PbHg3Zn2S6 (P3m1)

This crystal was modelled from CdHg3Zn2S6 (P3m1; itself made from ZnS by substitution) by replacing Cd by Pb.

Structure relaxed by PBE in the program VASP. Also run on that structure: the hybrid HSE06@PBE (GPAW). Relaxed separately: the machine-learned potential PET-MAD-S 1.6.

Computing times, on virtual CPUs of a shared server
Method | k-points | One run
PBE (VASP) | 7×7×1 | not given
GLLB-SC (GPAW) | 7×7×1 | 96 s on 2 CPUs
HSE06@PBE (GPAW) | 4×4×1 | 2.8 min on 4 CPUs
PET-MAD-S 1.6 | n/a | under 1 s on 1 CPU
One run is the wall time to compute the 12-atom cell from scratch, at fixed geometry with those k-points, plus any analysis of its bands, orbitals and charges, which differs between methods.

A machine-learned potential finds that this structure, once disturbed, distorts and gains at least 35 meV per atom. The HSE06@PBE k-mesh misses a band edge, which was reached by a step of 0.20 eV along the PBE bands. Spin-orbit coupling is left out of the properties listed below, though the crystal holds Hg and Pb. The formation energy's elemental references include the S8 molecule.

data_PbHg3Zn2S6
_symmetry_space_group_name_H-M 'P3m1'
_symmetry_Int_Tables_number 156
_cell_length_a 4.108
_cell_length_b 4.108
_cell_length_c 21.182
_cell_angle_alpha 90
_cell_angle_beta 90
_cell_angle_gamma 120
loop_
_atom_site_label
_atom_site_fract_x
_atom_site_fract_y
_atom_site_fract_z
S1 0.3333 0.6667 0.9743
S2 0.6667 0.3333 0.453
S3 0.6667 0.3333 0.7636
S4 0.3333 0.6667 0.2859
S5 0 0 0.6222
S6 0 0 0.1444
Zn1 0.6667 0.3333 0.651
Zn2 0.3333 0.6667 0.1737
Pb1 0.3333 0.6667 0.832
Hg1 0.6667 0.3333 0.3302
Hg2 0 0 0.4985
Hg3 0 0 0.0212

Property | Method and value
Band gap (eV) | PBE gives 0.26, HSE06@PBE gives 1.05
Formation energy (eV/atom) | PBE gives −0.341, PET-MAD-S 1.6 gives −0.485
Volume per atom (Å³) | PBE gives 25.80, PET-MAD-S 1.6 gives 24.98

The PBE gap is so narrow that the bands may be crossed or inverted.

At 0 K, PBE finds a vibration that is very soft or unstable.